Relaxed structures: CoNiAl2

Biaxial strain was applied to CoNiAl2 in the (010) plane. Positive strain is tensile. Indices refer to the conventional cell of the ordered crystal (P2/m). On the hexagonal axes of the simpler crystal in which Co and Ni aren't told apart, (010) is of the type {11-20}. The atoms and the rest of the lattice relaxed, so that the only stress is the imposed one.

CoNiAl2 (P2/m), -1.5% biaxial strain in the (010) plane, spin-polarized, relaxed in PBEsol (GPAW):
{"group": "P2/m", "cell": {"a": 4.104, "b": 2.732, "c": 4.589, "beta": 111.91}, "sites": [["Al", "1a", 0, 0, 0], ["Al", "1f", 0, 0.5, 0.5], ["Co", "1e", 0.5, 0.5, 0], ["Ni", "1g", 0.5, 0, 0.5]]}

CoNiAl2 (P2/m), -1.5% biaxial strain in the (010) plane, spin-polarized, relaxed in PBE (VASP):
{"group": "P2/m", "cell": {"a": 4.143, "b": 2.758, "c": 4.647, "beta": 112.1}, "sites": [["Al", "1a", 0, 0, 0], ["Al", "1f", 0, 0.5, 0.5], ["Co", "1e", 0.5, 0.5, 0], ["Ni", "1g", 0.5, 0, 0.5]]}

CoNiAl2 (P2/m), -0.75% biaxial strain in the (010) plane, spin-polarized, relaxed in PBEsol (GPAW):
{"group": "P2/m", "cell": {"a": 4.135, "b": 2.712, "c": 4.624, "beta": 111.91}, "sites": [["Al", "1a", 0, 0, 0], ["Al", "1f", 0, 0.5, 0.5], ["Co", "1e", 0.5, 0.5, 0], ["Ni", "1g", 0.5, 0, 0.5]]}

CoNiAl2 (P2/m), -0.75% biaxial strain in the (010) plane, spin-polarized, relaxed in PBE (VASP):
{"group": "P2/m", "cell": {"a": 4.175, "b": 2.737, "c": 4.683, "beta": 112.1}, "sites": [["Al", "1a", 0, 0, 0], ["Al", "1f", 0, 0.5, 0.5], ["Co", "1e", 0.5, 0.5, 0], ["Ni", "1g", 0.5, 0, 0.5]]}

CoNiAl2 (P2/m), +0.75% biaxial strain in the (010) plane, spin-polarized, relaxed in PBEsol (GPAW):
{"group": "P2/m", "cell": {"a": 4.198, "b": 2.677, "c": 4.694, "beta": 111.91}, "sites": [["Al", "1a", 0, 0, 0], ["Al", "1f", 0, 0.5, 0.5], ["Co", "1e", 0.5, 0.5, 0], ["Ni", "1g", 0.5, 0, 0.5]]}

CoNiAl2 (P2/m), +0.75% biaxial strain in the (010) plane, spin-polarized, relaxed in PBE (VASP):
{"group": "P2/m", "cell": {"a": 4.238, "b": 2.7, "c": 4.753, "beta": 112.1}, "sites": [["Al", "1a", 0, 0, 0], ["Al", "1f", 0, 0.5, 0.5], ["Co", "1e", 0.5, 0.5, 0], ["Ni", "1g", 0.5, 0, 0.5]]}

CoNiAl2 (P2/m), +1.5% biaxial strain in the (010) plane, spin-polarized, relaxed in PBEsol (GPAW):
{"group": "P2/m", "cell": {"a": 4.229, "b": 2.662, "c": 4.728, "beta": 111.91}, "sites": [["Al", "1a", 0, 0, 0], ["Al", "1f", 0, 0.5, 0.5], ["Co", "1e", 0.5, 0.5, 0], ["Ni", "1g", 0.5, 0, 0.5]]}

CoNiAl2 (P2/m), +1.5% biaxial strain in the (010) plane, spin-polarized, relaxed in PBE (VASP):
{"group": "P2/m", "cell": {"a": 4.27, "b": 2.685, "c": 4.789, "beta": 112.1}, "sites": [["Al", "1a", 0, 0, 0], ["Al", "1f", 0, 0.5, 0.5], ["Co", "1e", 0.5, 0.5, 0], ["Ni", "1g", 0.5, 0, 0.5]]}

CoNiAl2 (P2/m), +1.5% biaxial strain in the (010) plane, other dimensions held, spin-polarized, relaxed in PBEsol (GPAW):
{"group": "P2/m", "cell": {"a": 4.229, "b": 2.694, "c": 4.728, "beta": 111.91}, "sites": [["Al", "1a", 0, 0, 0], ["Al", "1f", 0, 0.5, 0.5], ["Co", "1e", 0.5, 0.5, 0], ["Ni", "1g", 0.5, 0, 0.5]]}

CoNiAl2 (P2/m), +1.5% biaxial strain in the (010) plane, other dimensions held, spin-polarized, relaxed in PBE (VASP):
{"group": "P2/m", "cell": {"a": 4.27, "b": 2.717, "c": 4.789, "beta": 112.1}, "sites": [["Al", "1a", 0, 0, 0], ["Al", "1f", 0, 0.5, 0.5], ["Co", "1e", 0.5, 0.5, 0], ["Ni", "1g", 0.5, 0, 0.5]]}
